Orthorhombic La3Cr2Ga7 from first principles

The starting structure is that of La3Co2Sn7 (Cmmm), with Co replaced by Cr, and Sn replaced by Ga.

Method
VASP relaxed the atoms and the lattice in PBE, with PBE PAW potentials (Cr_pv, Ga_d, La), a 520 eV cutoff, Gaussian smearing of 0.1 eV and 6×6×6 k-points along the computed cell's own vectors. The spins are collinear and spin–orbit coupling is left out, so no moment has an orbital part. An atom's moment is the part within a sphere round it, so the atoms' moments needn't add up to the cell's. In a test, such moments on V to Ni lay typically 0.2 to 0.4 μB from measured ordered moments. In a test, a search of spin orders like the one below ended with antiparallel spins for three in four known antiferromagnets, and with parallel ones for seven in eight ferromagnets.

Computing times, on virtual CPUs of a shared server
Method | k-points | Work | Runs | Total CPU time
PBE (VASP) | 6×6×6 | 1 cell of 12 atoms, relaxed | 6 | 16 h
A total includes any relaxation, mostly from another method's geometry, and further runs for band edges, spin states, other properties or references, whose cells and meshes can differ.

The PBE formation energy is against the pure elements, each relaxed by the same method, and has no fitted corrections. In a test on known compounds, such values lay typically 0.05 eV per atom from measured enthalpies, and over 0.18 in one case of ten. It doesn't show whether the crystal is stable against other compounds.

Structure
The crystal is orthorhombic, Cmmm (No. 65), with a = 4.352 Å, b = 27.771 Å, c = 4.388 Å. These and the sites are of the conventional cell, and the computed one has 12 atoms.

Element | Site | Position | Spin moment in PBE (μB)
Cr | 4j | 0, 0.1326, 1/2 | 3.04
Ga | 4j | 0, 0.2243, 1/2 | −0.04
Ga | 4i | 0, 0.0837, 0 | −0.06
Ga | 2b | 0, 1/2, 0 | 0.02
Ga | 4j | 0, 0.4165, 1/2 | −0.06
La | 2d | 0, 0, 1/2 | −0.05
La | 4i | 0, 0.3193, 0 | −0.05

Results
Net spin moment of the 12-atom cell: PBE gives 5.68 μB
Formation energy: PBE gives −0.339 eV/atom
Volume: PBE gives 22.10 Å³ per atom

In PBE the state given has parallel spins, and no gap or one of under 0.1 eV. Its spins started with sizes of 3 μB on Cr. The crystal was first relaxed from a start with parallel spins, and two other patterns of signs were then tried at that geometry. The first state is the one given. The nearest other had antiparallel spins that cancel, and lay 32 meV per atom of Cr above it. An order that wasn't tried may lie lower. The relaxation kept the symmetry of the atoms and their starting spins. Any distortions of under 0.02 Å were then averaged out.